Relaxed structures from a DFT study of Cl on N's site in Si2CN4 (Aea2)

They can include metastable forms and reference structures, such as a clean host or a free molecule. Learned potentials proposed many of the starting structures, and made any amorphous part.

A periodic cell (C12ClN47Si24, charge +2), relaxed in r2SCAN:
84
Lattice="10.9346 0 0 5.4673 -6.963 -7.2743 5.4673 6.963 -7.2743" pbc="T T T"
C 16.408 0.009 -14.298
N 13.473 1.192 -12.007
N 19.291 -1.192 -11.932
C 13.649 0.001 -11.94
C 19.107 -0.002 -11.852
N 13.797 -1.191 -11.834
N 18.96 1.194 -11.76
Si 7.697 -4.154 -9.697
Si 13.167 -4.166 -9.708
Si 10.458 -2.823 -9.712
Si 15.828 -2.746 -9.745
Si 11.459 2.809 -9.703
Si 16.974 2.809 -9.734
Si 14.206 4.128 -9.7
Si 8.739 4.162 -9.689
C 10.942 -0.008 -9.45
C 16.381 0.021 -9.455
N 11.098 1.186 -9.451
N 16.612 1.194 -9.493
N 10.778 -1.202 -9.389
N 16.148 -1.156 -9.334
N 11.664 -3.8 -8.952
N 17.123 -3.623 -8.956
N 8.955 -3.238 -8.961
N 12.975 3.181 -8.959
N 15.715 3.698 -8.957
N 10.254 3.793 -8.955
N 14.368 -3.182 -8.947
N 7.526 3.183 -8.949
Si 11.519 -4.164 -7.275
Si 6.158 -3.411 -7.321
Si 8.863 -2.796 -7.309
Si 14.149 -2.755 -7.297
Si 7.732 2.782 -7.289
Si 13.106 2.82 -7.284
Si 15.874 3.836 -7.287
Si 10.404 4.164 -7.28
N 8.306 -1.222 -7.121
C 8.275 -0.011 -7.114
N 8.213 1.185 -7.055
N 5.433 5.558 -7.087
N 11.118 -5.762 -6.971
N 13.656 -1.192 -7.008
C 13.59 0.013 -7.049
N 13.516 1.21 -7.025
N 10.761 5.784 -7.01
C 16.029 6.66 -6.976
Cl 15.531 -5.798 -6.811
N 13.058 -3.839 -6.525
N 7.569 -3.7 -6.524
N 10.33 -3.145 -6.527
N 15.719 -2.998 -6.503
N 6.19 3.011 -6.516
N 11.62 3.197 -6.522
N 14.371 3.743 -6.524
N 8.884 3.807 -6.533
Si 8.737 4.16 -4.861
Si 7.68 -4.132 -4.844
Si 13.147 -4.146 -4.831
Si 4.943 -2.761 -4.767
Si 10.421 -2.784 -4.845
Si 6.029 2.788 -4.81
Si 11.477 2.832 -4.849
Si 14.22 4.136 -4.844
N 10.746 -1.16 -4.563
C 10.908 0.034 -4.595
N 11.057 1.23 -4.558
N 5.389 -1.183 -4.468
C 5.486 0.017 -4.482
N 5.586 1.214 -4.425
N 6.152 -3.802 -4.118
N 11.641 -3.749 -4.111
N 3.425 -3.163 -4.097
N 8.903 -3.181 -4.101
N 7.55 3.16 -4.107
N 13.008 3.162 -4.095
N 4.827 3.829 -4.127
N 10.268 3.835 -4.121
N 2.889 -1.177 -2.163
C 2.649 0 -2.15
C 8.254 -0.015 -2.187
N 8.096 1.18 -2.167
N 8.45 -1.203 -2.108
N 2.368 1.174 -2.061

A periodic cell (C12ClN47Si24), relaxed in r2SCAN:
84
Lattice="10.9346 0 0 5.4673 -6.963 -7.2743 5.4673 6.963 -7.2743" pbc="T T T"
C 16.38 0.013 -14.327
C 19.095 0.021 -11.881
N 18.863 1.201 -11.851
N 13.896 -1.199 -11.762
N 19.319 -1.164 -11.849
C 13.686 -0.013 -11.839
N 13.489 1.176 -11.825
Si 7.651 -4.149 -9.713
Si 13.14 -4.129 -9.691
Si 10.392 -2.811 -9.704
Si 15.857 -2.812 -9.725
Si 11.44 2.831 -9.702
Si 16.926 2.802 -9.733
Si 8.697 4.135 -9.704
Si 14.193 4.157 -9.713
N 16.26 -1.202 -9.481
C 10.916 0.011 -9.451
C 16.41 -0.01 -9.518
N 16.565 1.182 -9.492
N 10.7 -1.175 -9.429
N 11.131 1.197 -9.407
N 11.622 -3.761 -8.952
N 17.081 -3.748 -8.953
N 8.883 -3.21 -8.958
N 12.947 3.239 -8.958
N 15.687 3.712 -8.96
N 10.21 3.782 -8.95
N 14.35 -3.14 -8.948
N 7.489 3.155 -8.945
Si 11.474 -4.135 -7.282
Si 5.91 -3.977 -7.27
Si 8.703 -2.877 -7.282
Si 14.162 -2.71 -7.285
Si 7.683 2.728 -7.28
Si 13.123 2.893 -7.286
Si 15.912 3.949 -7.285
Si 10.356 4.16 -7.279
N 13.623 -1.121 -7.104
C 8.242 -0.065 -7.073
C 13.596 0.084 -7.082
N 8.222 1.141 -7.092
N 5.81 5.442 -7.071
N 11.154 -5.77 -7.024
N 8.273 -1.268 -6.996
N 13.558 1.287 -7.004
N 10.68 5.794 -7.024
C 6.755 6.148 -7
Cl 15.854 -5.73 -6.941
N 7.463 -3.844 -6.538
N 12.985 -3.737 -6.534
N 10.22 -3.209 -6.534
N 15.722 -2.878 -6.533
N 6.123 2.902 -6.523
N 11.611 3.23 -6.534
N 8.845 3.768 -6.522
N 14.369 3.855 -6.542
Si 13.114 -4.125 -4.867
Si 10.364 -2.814 -4.867
Si 11.474 2.826 -4.868
Si 14.21 4.178 -4.851
Si 7.632 -4.175 -4.849
Si 4.913 -2.761 -4.817
Si 5.994 2.763 -4.808
Si 8.723 4.139 -4.847
C 10.926 0.004 -4.663
N 10.695 -1.178 -4.636
N 11.156 1.187 -4.64
C 5.449 0.001 -4.397
N 5.291 -1.19 -4.349
N 5.606 1.194 -4.35
N 6.115 -3.796 -4.115
N 11.604 -3.748 -4.116
N 3.403 -3.19 -4.105
N 8.851 -3.181 -4.116
N 7.509 3.175 -4.098
N 12.983 3.203 -4.115
N 4.793 3.806 -4.117
N 10.236 3.752 -4.111
N 2.842 -1.204 -2.232
N 8.461 -1.164 -2.16
C 2.68 -0.011 -2.241
C 8.249 0.023 -2.191
N 2.513 1.181 -2.209
N 8.045 1.21 -2.163

A periodic cell (C12ClN47Si24, charge +1, atomic moments summing to 0.7 μB), relaxed in r2SCAN:
84
Lattice="10.9346 0 0 5.4673 -6.963 -7.2743 5.4673 6.963 -7.2743" pbc="T T T"
C 16.391 0.013 -14.307
N 13.794 -1.203 -11.859
C 13.635 -0.009 -11.883
C 19.116 0.039 -11.873
N 13.461 1.185 -11.853
N 18.972 1.234 -11.872
N 19.281 -1.155 -11.83
Si 7.659 -4.144 -9.705
Si 13.127 -4.149 -9.687
Si 10.394 -2.798 -9.688
Si 15.834 -2.809 -9.722
Si 11.442 2.83 -9.694
Si 16.937 2.786 -9.732
Si 14.194 4.148 -9.704
Si 8.704 4.152 -9.682
C 16.424 -0.027 -9.494
N 16.626 1.156 -9.504
N 10.694 -1.171 -9.368
N 16.233 -1.213 -9.417
C 10.918 0.012 -9.425
N 11.144 1.196 -9.417
N 15.678 3.666 -8.955
N 11.613 -3.773 -8.948
N 17.068 -3.757 -8.945
N 8.88 -3.199 -8.946
N 14.338 -3.16 -8.944
N 7.488 3.174 -8.944
N 12.944 3.241 -8.947
N 10.216 3.781 -8.944
Si 11.474 -4.14 -7.272
Si 5.994 -3.856 -7.271
Si 8.744 -2.835 -7.275
Si 14.142 -2.718 -7.292
Si 7.68 2.763 -7.281
Si 13.109 2.882 -7.275
Si 15.869 3.929 -7.292
Si 10.363 4.162 -7.273
N 5.576 5.551 -7.184
C 6.117 6.594 -7.242
N 13.674 -1.121 -7.087
C 8.212 -0.043 -7.056
C 13.623 0.083 -7.071
N 8.137 1.158 -7.073
N 11.155 -5.767 -6.983
N 8.281 -1.245 -6.979
N 13.571 1.284 -6.998
N 10.692 5.794 -7.021
Cl 15.952 -5.722 -6.703
N 7.501 -3.806 -6.523
N 12.987 -3.74 -6.528
N 10.243 -3.188 -6.524
N 15.697 -2.961 -6.513
N 6.141 3.022 -6.506
N 11.602 3.22 -6.523
N 8.852 3.774 -6.523
N 14.351 3.847 -6.525
Si 13.124 -4.105 -4.856
Si 10.379 -2.804 -4.854
Si 11.465 2.831 -4.856
Si 8.71 4.135 -4.85
Si 7.643 -4.152 -4.83
Si 4.914 -2.749 -4.79
Si 5.981 2.803 -4.801
Si 14.195 4.189 -4.835
N 10.721 -1.175 -4.605
C 10.926 0.012 -4.631
N 11.132 1.2 -4.599
C 5.441 0.028 -4.468
N 5.344 -1.172 -4.428
N 5.535 1.226 -4.429
N 6.117 -3.786 -4.107
N 11.61 -3.758 -4.111
N 8.862 -3.173 -4.106
N 3.394 -3.138 -4.093
N 7.507 3.16 -4.092
N 12.976 3.206 -4.099
N 4.788 3.846 -4.105
N 10.229 3.779 -4.108
C 2.689 -0.001 -2.186
C 8.261 0.011 -2.167
N 2.481 1.187 -2.168
N 2.878 -1.188 -2.133
N 8.506 -1.169 -2.135
N 8.039 1.195 -2.13

A periodic cell (C12ClN47Si24, charge +2), relaxed in r2SCAN:
84
Lattice="10.9346 0 0 5.4673 -6.963 -7.2743 5.4673 6.963 -7.2743" pbc="T T T"
C 10.888 0.063 -14.354
C 16.441 -0.032 -14.27
N 14.093 1.109 -12.258
C 13.914 -0.08 -12.084
N 13.747 -1.245 -11.86
N 19.287 -1.105 -11.929
C 19.19 0.095 -11.898
N 19.12 1.304 -11.81
Cl 11.445 2.29 -11.462
Si 13.099 -4.212 -9.739
Si 7.638 -4.083 -9.705
Si 10.404 -2.854 -9.709
Si 15.833 -2.757 -9.723
Si 16.94 2.864 -9.716
Si 14.151 4.101 -9.701
Si 8.776 4.248 -9.722
N 16.105 -1.119 -9.456
C 16.38 0.057 -9.463
N 10.904 -1.262 -9.391
N 16.639 1.232 -9.399
Si 11.416 2.596 -9.344
C 10.936 -0.097 -9.132
N 11.577 -3.885 -8.977
N 17.058 -3.702 -8.955
N 8.871 -3.116 -8.976
N 14.27 -3.13 -9.018
N 7.526 3.29 -9.001
N 10.271 3.772 -8.952
N 15.687 3.806 -8.977
N 13.008 3.029 -8.917
N 10.987 1.078 -8.812
Si 14.15 -2.892 -7.361
Si 11.417 -4.186 -7.287
Si 5.981 -4.09 -7.286
Si 8.73 -2.735 -7.312
Si 7.658 2.88 -7.329
Si 10.414 4.146 -7.253
Si 15.847 4.203 -7.312
Si 13.168 2.787 -7.213
C 8.181 0.062 -7.078
N 7.94 1.239 -7.08
N 16.119 5.846 -7.081
N 11.12 -5.802 -6.965
N 5.65 -5.716 -7.011
N 8.417 -1.121 -7.015
N 10.839 5.734 -6.951
N 13.559 1.091 -6.922
C 13.832 -0.041 -6.707
N 12.931 -3.763 -6.556
N 7.51 -3.73 -6.565
N 15.666 -3.137 -6.588
N 6.156 3.274 -6.562
N 10.206 -3.197 -6.525
N 14.14 -1.243 -6.485
N 11.627 3.123 -6.528
N 8.897 3.779 -6.538
N 14.361 3.777 -6.517
Si 4.338 -2.122 -5.272
Si 8.016 -4.324 -5.067
Si 13.121 -4.092 -4.859
Si 10.391 -2.79 -4.854
Si 5.981 2.906 -4.899
Si 8.718 4.097 -4.864
Si 14.187 4.218 -4.853
Si 11.464 2.825 -4.832
N 10.715 -1.172 -4.583
N 5.489 -1.149 -4.575
C 10.922 0.017 -4.585
C 5.541 0.081 -4.627
N 5.566 1.271 -4.637
N 11.146 1.198 -4.53
N 3.344 -2.964 -4.169
N 11.594 -3.781 -4.127
N 8.853 -3.213 -4.109
N 7.494 3.138 -4.13
N 12.973 3.243 -4.107
N 10.233 3.794 -4.112
N 4.774 3.852 -4.119
N 8.194 -1.268 -2.152
C 8.151 -0.06 -2.201
N 8.105 1.149 -2.194
N 2.518 1.256 -2.151
N 3.108 -1.082 -2.092
C 2.802 0.086 -2.149

A periodic cell (C12ClN47Si24), relaxed in r2SCAN:
84
Lattice="10.9346 0 0 5.4673 -6.963 -7.2743 5.4673 6.963 -7.2743" pbc="T T T"
C 16.516 -0.129 -14.372
C 10.786 0.167 -14.213
C 13.76 -0.129 -11.967
N 13.589 1.062 -12.005
N 13.95 -1.32 -11.917
C 19.149 -0.003 -11.858
N 19.147 -1.211 -11.82
N 19.144 1.204 -11.839
N 10.288 -3.027 -11.303
Si 11.733 2.696 -9.826
Si 13.12 -4.217 -9.718
Si 15.896 -2.892 -9.699
Si 17.034 2.76 -9.668
Si 8.885 4.045 -9.676
Si 14.351 4.124 -9.651
Si 7.662 -4.248 -9.602
Si 10.373 -2.823 -9.589
N 16.207 -1.237 -9.506
C 16.413 -0.049 -9.48
N 11.416 1.055 -9.534
C 11.011 -0.072 -9.399
N 16.603 1.143 -9.405
N 10.604 -1.194 -9.201
N 14.366 -3.281 -8.999
N 10.414 3.584 -9.013
N 11.629 -3.811 -8.928
N 7.64 3.076 -8.95
N 13.114 3.211 -8.9
N 15.865 3.79 -8.904
N 17.094 -3.801 -8.845
N 8.878 -3.301 -8.839
Si 14.078 -2.763 -7.4
N 13.428 -1.197 -7.449
Si 11.477 -4.243 -7.259
C 13.561 -0.003 -7.297
Si 7.724 2.757 -7.255
Si 10.541 3.989 -7.325
Si 8.694 -2.913 -7.154
Si 13.279 2.814 -7.246
Si 15.957 4.254 -7.248
Si 5.894 -4.008 -7.133
N 13.698 1.182 -7.11
N 10.888 5.639 -7.119
N 11.219 -5.897 -7.025
C 8.149 -0.079 -6.964
N 5.29 5.924 -7.022
N 8.413 -1.255 -6.936
N 7.865 1.098 -6.937
N 5.322 -5.587 -6.8
N 15.626 -2.828 -6.585
N 12.993 -3.795 -6.526
N 10.225 -3.345 -6.47
N 11.752 3.084 -6.495
N 6.265 3.335 -6.5
N 9.031 3.62 -6.541
N 14.459 3.81 -6.462
N 7.404 -3.773 -6.327
Si 4.531 -2.101 -5.032
N 3.901 -0.518 -5.019
Si 13.228 -4.155 -4.856
C 4.624 0.463 -4.877
Si 8.826 4.013 -4.87
Si 10.447 -2.943 -4.817
Si 11.568 2.703 -4.826
Si 5.994 2.951 -4.847
Si 14.212 4.16 -4.78
N 5.37 1.381 -4.677
Si 7.646 -4.279 -4.644
N 10.795 -1.303 -4.613
C 11.019 -0.12 -4.631
N 11.235 1.067 -4.598
Cl 6.343 -1.65 -4.159
N 11.71 -3.858 -4.077
N 3.503 -3.132 -4.119
N 7.538 3.105 -4.118
N 10.317 3.638 -4.088
N 8.965 -3.313 -4.018
N 13.056 3.093 -4.025
C 8.288 -0.039 -2.175
N 7.93 1.11 -2.176
N 8.64 -1.189 -2.124
C 2.789 -0.113 -2.088
N 2.48 1.057 -2.074
N 3.099 -1.282 -2.039

A periodic cell (C12ClN47Si24, charge -2), relaxed in r2SCAN:
84
Lattice="10.9346 0 0 5.4673 -6.963 -7.2743 5.4673 6.963 -7.2743" pbc="T T T"
C 16.447 -0.064 -14.432
N 13.926 -1.107 -12.016
C 13.777 0.108 -11.95
Cl 10.714 1.205 -11.933
N 18.592 1.18 -11.852
N 13.681 1.3 -11.861
N 19.225 -1.148 -11.756
C 18.946 0.027 -11.833
Si 7.663 -4.199 -9.701
Si 13.144 -4.077 -9.73
Si 15.88 -2.737 -9.718
Si 11.787 2.591 -9.681
Si 16.969 2.915 -9.686
Si 8.894 4.055 -9.745
Si 10.374 -2.801 -9.622
Si 14.237 4.215 -9.628
N 16.194 -1.091 -9.463
C 16.367 0.103 -9.466
N 16.53 1.297 -9.404
N 10.589 -1.167 -9.276
C 11.082 -0.067 -9.158
N 17.113 -3.686 -8.992
N 14.346 -3.107 -8.991
N 7.592 3.177 -8.967
N 10.401 3.592 -9.018
N 11.636 -3.749 -8.931
N 8.885 -3.3 -8.89
N 11.551 1.028 -8.941
N 15.796 3.91 -8.919
N 13.141 3.221 -8.78
N 16.337 -5.764 -7.591
C 16.363 -6.926 -7.273
Si 5.913 -4.15 -7.341
Si 11.429 -4.168 -7.264
Si 14.142 -2.777 -7.309
Si 7.724 2.778 -7.288
Si 10.508 4.041 -7.347
Si 8.617 -2.963 -7.2
Si 15.956 4.226 -7.236
N 10.873 5.697 -7.165
N 11.094 -5.824 -7.117
N 13.658 -1.158 -7.091
C 8.143 -0.09 -7.052
N 8.028 1.119 -7.056
Si 13.273 2.842 -7.148
N 8.25 -1.292 -7.001
C 13.705 0.042 -6.968
N 5.459 5.829 -6.963
N 13.754 1.24 -6.792
N 15.66 -3.12 -6.63
N 8.981 3.719 -6.56
N 7.38 -3.913 -6.473
N 12.945 -3.774 -6.531
N 10.167 -3.267 -6.48
N 6.217 3.2 -6.519
N 11.709 3.154 -6.481
N 14.451 3.885 -6.446
Si 5.061 -2.764 -4.947
Si 8.784 4.232 -4.907
Si 13.1 -4.097 -4.843
Si 10.258 -2.814 -4.818
N 4.995 -1.018 -4.842
Si 11.496 2.833 -4.815
Si 6.029 2.889 -4.828
Si 14.234 4.223 -4.783
N 10.62 -1.141 -4.714
C 5.357 0.119 -4.696
Si 7.243 -4.116 -4.585
C 10.858 0.035 -4.635
N 11.088 1.219 -4.512
N 5.693 1.273 -4.498
N 3.474 -3.207 -4.155
N 11.594 -3.645 -4.075
N 13.034 3.171 -4.095
N 7.549 3.283 -4.121
N 10.287 3.852 -4.119
N 8.741 -3.084 -4.034
N 4.815 3.869 -4.045
N 3.147 -1.233 -2.162
C 2.808 -0.072 -2.215
C 8.23 0.068 -2.153
N 2.47 1.092 -2.221
N 8.055 1.256 -2.25
N 8.404 -1.116 -2

A periodic cell (C12ClN47Si24, charge -4), relaxed in r2SCAN:
84
Lattice="10.9346 0 0 5.4673 -6.963 -7.2743 5.4673 6.963 -7.2743" pbc="T T T"
C 16.361 0.022 -14.312
N 14.025 1.175 -12.139
C 13.897 -0.009 -11.991
C 18.945 0.014 -11.88
Cl 10.664 1.022 -11.946
N 18.524 1.144 -11.916
N 13.721 -1.215 -11.758
N 19.232 -1.16 -11.796
Si 11.583 2.799 -9.908
Si 7.699 -4.121 -9.698
Si 13.129 -4.08 -9.659
Si 15.873 -2.767 -9.688
Si 10.423 -2.687 -9.677
Si 16.929 2.89 -9.691
Si 8.787 4.1 -9.709
Si 14.217 4.219 -9.703
C 16.378 0.066 -9.477
N 16.224 -1.128 -9.442
N 16.535 1.258 -9.444
N 10.706 -1.091 -9.323
C 11.018 0.091 -9.208
N 17.122 -3.698 -8.997
N 8.916 -3.147 -8.973
N 11.328 1.234 -8.972
N 11.628 -3.683 -8.928
N 14.36 -3.118 -8.933
N 7.505 3.189 -8.921
N 12.975 3.43 -8.865
N 10.212 3.789 -8.861
N 15.72 3.817 -8.916
N 16.498 -5.83 -7.606
Si 6.011 -4.183 -7.323
Si 11.469 -4.107 -7.272
Si 8.69 -2.921 -7.273
Si 7.67 2.787 -7.255
Si 13.133 2.913 -7.272
C 5.494 6.937 -7.288
Si 14.26 -2.793 -7.217
Si 10.368 4.142 -7.248
Si 15.905 4.152 -7.24
N 11.117 -5.76 -7.145
N 8.278 -1.27 -6.975
N 13.867 -1.131 -7.014
C 8.152 -0.072 -7.034
C 13.727 0.071 -7.039
N 8.015 1.133 -7.037
N 13.603 1.277 -7.013
N 5.435 5.754 -7.021
N 10.68 5.802 -6.902
N 7.57 -4.001 -6.654
N 12.975 -3.737 -6.512
N 10.23 -3.187 -6.521
N 15.746 -3.235 -6.536
N 6.149 3.125 -6.487
N 11.631 3.233 -6.471
N 8.871 3.736 -6.459
N 14.383 3.846 -6.485
Si 13.109 -4.113 -4.828
Si 10.329 -2.789 -4.85
N 10.775 -1.134 -4.761
Si 5.984 2.773 -4.792
Si 11.484 2.868 -4.813
Si 8.701 4.177 -4.806
Si 14.228 4.208 -4.82
Si 7.464 -4.254 -4.719
Si 5.256 -3.071 -4.698
N 5.231 -1.218 -4.661
C 10.942 0.051 -4.658
C 5.419 -0.038 -4.593
N 5.572 1.184 -4.477
N 11.107 1.243 -4.511
N 11.595 -3.669 -4.075
N 3.435 -3.259 -4.096
N 8.837 -3.088 -4.096
N 7.524 3.138 -4.073
N 13.018 3.205 -4.1
N 10.25 3.829 -4.084
N 4.815 3.856 -4.08
N 2.849 -1.203 -2.255
C 2.737 -0.002 -2.263
N 8.612 -1.049 -2.206
N 2.62 1.204 -2.23
C 8.28 0.103 -2.143
N 7.966 1.263 -2.018

A periodic cell (C12ClN47Si24, charge -3, atomic moments summing to 0.5 μB), relaxed in r2SCAN:
84
Lattice="10.9346 0 0 5.4673 -6.963 -7.2743 5.4673 6.963 -7.2743" pbc="T T T"
C 16.377 0 -14.352
N 14.114 1.175 -12.067
C 13.963 -0.015 -11.969
Cl 10.776 1.079 -12.029
C 18.959 0.011 -11.878
N 18.59 1.157 -11.889
N 13.803 -1.219 -11.812
N 19.236 -1.163 -11.81
Si 11.628 2.79 -9.975
Si 7.684 -4.132 -9.682
Si 13.126 -4.071 -9.662
Si 15.886 -2.78 -9.68
Si 16.936 2.874 -9.681
Si 8.779 4.097 -9.689
Si 14.243 4.236 -9.69
Si 10.388 -2.691 -9.645
N 16.218 -1.134 -9.468
C 16.376 0.059 -9.474
N 16.53 1.252 -9.417
N 10.627 -1.073 -9.321
C 11.021 0.086 -9.254
N 11.392 1.222 -9.082
N 11.627 -3.663 -8.924
N 17.135 -3.68 -8.937
N 8.898 -3.191 -8.911
N 14.368 -3.13 -8.931
N 7.518 3.164 -8.914
N 12.985 3.412 -8.906
N 10.255 3.76 -8.928
N 15.741 3.825 -8.911
N 16.452 -5.825 -7.651
Si 5.971 -4.203 -7.276
Si 11.455 -4.121 -7.276
Si 13.151 2.904 -7.298
Si 10.401 4.115 -7.293
N 11.117 -5.776 -7.154
Si 8.658 -2.935 -7.211
Si 14.223 -2.789 -7.23
Si 7.675 2.769 -7.245
Si 15.909 4.161 -7.236
C 13.713 0.066 -7.071
N 13.817 -1.139 -7.046
C 8.125 -0.092 -7.002
N 8 1.113 -7.016
N 13.621 1.273 -7.047
N 5.42 5.77 -7.012
N 10.706 5.777 -6.966
N 8.24 -1.291 -6.932
N 7.494 -3.97 -6.493
N 12.957 -3.743 -6.508
N 10.211 -3.22 -6.499
N 15.711 -3.214 -6.515
N 6.159 3.147 -6.481
N 11.652 3.216 -6.49
N 8.906 3.711 -6.484
N 14.384 3.841 -6.487
Si 13.103 -4.116 -4.827
Si 10.355 -2.795 -4.841
N 10.781 -1.147 -4.755
Si 5.985 2.822 -4.786
Si 11.501 2.853 -4.826
Si 8.739 4.147 -4.828
Si 14.225 4.202 -4.818
Si 7.61 -4.321 -4.651
Si 5.091 -2.907 -4.734
N 5.041 -1.112 -4.736
C 10.958 0.038 -4.666
C 5.324 0.046 -4.613
N 11.135 1.227 -4.534
N 5.579 1.235 -4.442
N 11.602 -3.688 -4.066
N 3.405 -3.22 -4.091
N 8.867 -3.103 -4.079
N 7.525 3.174 -4.072
N 13.019 3.2 -4.086
N 10.266 3.799 -4.078
N 4.806 3.877 -4.058
N 2.869 -1.212 -2.191
N 8.613 -1.044 -2.196
C 2.727 -0.014 -2.222
C 8.275 0.108 -2.153
N 2.579 1.188 -2.205
N 7.951 1.265 -2.052
C 10.931 -0.02 -0.039

A periodic cell (C12ClN47Si24, charge -1, atomic moments summing to 0.5 μB), relaxed in r2SCAN:
84
Lattice="10.9346 0 0 5.4673 -6.963 -7.2743 5.4673 6.963 -7.2743" pbc="T T T"
C 16.49 -0.106 -14.319
C 10.796 0.14 -14.224
N 14.125 1.033 -12.298
C 14.025 -0.151 -12.084
C 19.155 0.006 -11.872
N 13.88 -1.332 -11.813
N 19.127 -1.202 -11.849
N 19.175 1.214 -11.841
N 10.264 -3.027 -11.318
Si 11.611 2.725 -9.919
Si 13.108 -4.222 -9.701
Si 15.886 -2.904 -9.688
Si 17.004 2.751 -9.663
Si 14.313 4.11 -9.691
Si 7.658 -4.22 -9.604
Si 10.372 -2.795 -9.605
Si 8.84 4.066 -9.633
N 16.207 -1.252 -9.496
C 16.404 -0.062 -9.473
N 11.425 1.081 -9.379
N 16.594 1.128 -9.396
C 11.012 -0.046 -9.347
N 10.587 -1.18 -9.234
N 14.362 -3.29 -8.981
N 11.622 -3.797 -8.929
N 8.882 -3.278 -8.858
N 7.593 3.08 -8.926
N 13.035 3.265 -8.947
N 10.326 3.642 -8.923
N 15.818 3.761 -8.908
N 17.09 -3.8 -8.84
Si 14.099 -2.764 -7.379
N 13.472 -1.189 -7.439
Si 11.49 -4.227 -7.26
C 13.558 0.012 -7.308
Si 13.208 2.84 -7.303
Si 10.473 4.021 -7.276
Si 15.915 4.228 -7.256
Si 8.713 -2.915 -7.169
Si 7.693 2.755 -7.235
N 11.261 -5.884 -7.053
Si 5.932 -4.027 -7.12
N 13.65 1.204 -7.142
C 8.149 -0.081 -6.959
N 10.802 5.673 -6.986
N 16.199 5.898 -7.041
N 8.425 -1.254 -6.935
N 7.853 1.093 -6.926
N 5.366 -5.617 -6.808
N 15.642 -2.869 -6.555
N 13.002 -3.784 -6.512
N 10.251 -3.322 -6.484
N 11.711 3.109 -6.486
N 6.218 3.306 -6.493
N 8.973 3.63 -6.49
N 14.408 3.808 -6.484
N 7.462 -3.815 -6.373
Si 4.558 -2.142 -4.995
N 3.927 -0.547 -5.026
C 4.633 0.439 -4.86
Si 13.234 -4.145 -4.838
Si 10.473 -2.942 -4.826
Si 11.55 2.714 -4.825
Si 5.968 2.939 -4.835
Si 8.785 4.018 -4.828
Si 14.19 4.163 -4.8
Si 7.789 -4.439 -4.705
N 10.884 -1.311 -4.633
C 11.057 -0.12 -4.642
N 11.231 1.073 -4.599
N 5.354 1.37 -4.629
Cl 6.386 -1.672 -4.185
N 11.709 -3.882 -4.072
N 9 -3.309 -4.051
N 3.461 -3.098 -4.085
N 7.51 3.086 -4.098
N 10.292 3.626 -4.072
N 13.034 3.115 -4.026
N 8.68 -1.176 -2.2
C 8.298 -0.036 -2.196
C 2.742 -0.088 -2.081
N 2.481 1.093 -2.083
N 7.922 1.109 -2.142
N 2.997 -1.266 -2.016

A periodic cell (C12ClN47Si24, charge +1, atomic moments summing to 0.5 μB), relaxed in r2SCAN:
84
Lattice="10.9346 0 0 5.4673 -6.963 -7.2743 5.4673 6.963 -7.2743" pbc="T T T"
C 10.883 0.129 -14.366
C 16.475 -0.021 -14.307
N 14.187 1.063 -12.501
C 14.037 -0.104 -12.188
N 13.891 -1.245 -11.854
C 19.109 0.049 -11.871
N 19.057 1.253 -11.886
N 19.162 -1.154 -11.789
N 10.276 -3.011 -11.372
Cl 11.596 1.921 -11.358
Si 7.669 -4.166 -9.691
Si 13.142 -4.215 -9.734
Si 10.416 -2.847 -9.678
Si 15.871 -2.821 -9.721
Si 16.948 2.827 -9.703
Si 8.782 4.141 -9.697
Si 14.171 4.064 -9.704
N 16.173 -1.176 -9.492
C 16.373 0.013 -9.494
N 16.557 1.206 -9.445
N 10.799 -1.239 -9.306
Si 11.457 2.547 -9.28
N 11.63 -3.84 -8.965
N 14.353 -3.232 -9.004
C 10.917 -0.097 -8.992
N 7.542 3.179 -8.963
N 15.713 3.805 -8.967
N 17.102 -3.741 -8.945
N 8.899 -3.206 -8.949
N 13.034 3.036 -8.894
N 10.303 3.737 -8.937
N 11.022 1.066 -8.635
Si 14.135 -2.754 -7.376
Si 11.486 -4.165 -7.279
Si 5.939 -4.029 -7.267
Si 8.737 -2.779 -7.3
N 13.625 -1.138 -7.291
Si 7.657 2.84 -7.279
Si 15.881 4.253 -7.308
Si 13.243 2.818 -7.178
Si 10.441 4.142 -7.243
N 16.223 5.9 -7.177
N 8.435 -1.148 -7.064
C 13.665 0.046 -7.069
N 11.257 -5.809 -7.018
C 8.149 0.025 -7.043
N 7.855 1.189 -6.966
N 10.758 5.764 -6.98
N 5.54 -5.639 -6.941
N 13.697 1.231 -6.811
N 15.666 -2.984 -6.597
N 7.486 -3.724 -6.535
N 12.978 -3.719 -6.534
N 10.217 -3.242 -6.512
N 11.683 3.178 -6.514
N 6.175 3.323 -6.535
N 8.932 3.729 -6.528
N 14.387 3.903 -6.507
Si 8.044 -4.395 -5.092
Si 4.786 -2.422 -4.962
Si 13.165 -4.097 -4.866
N 4.556 -0.761 -4.912
Si 5.997 2.966 -4.866
Si 8.778 4.072 -4.854
Si 10.407 -2.833 -4.842
Si 11.521 2.784 -4.845
Si 14.197 4.227 -4.818
C 5.086 0.31 -4.738
N 10.624 -1.196 -4.569
C 10.906 -0.022 -4.619
N 11.169 1.151 -4.613
N 5.567 1.384 -4.504
N 11.644 -3.768 -4.105
N 8.884 -3.322 -4.093
N 3.438 -3.122 -4.11
N 7.525 3.179 -4.116
N 13.032 3.159 -4.098
N 10.286 3.734 -4.111
C 8.138 -0.09 -2.269
N 8.196 -1.3 -2.244
N 8.064 1.113 -2.248
N 3.028 -1.196 -2.069
C 2.767 -0.018 -2.137
N 2.505 1.159 -2.134
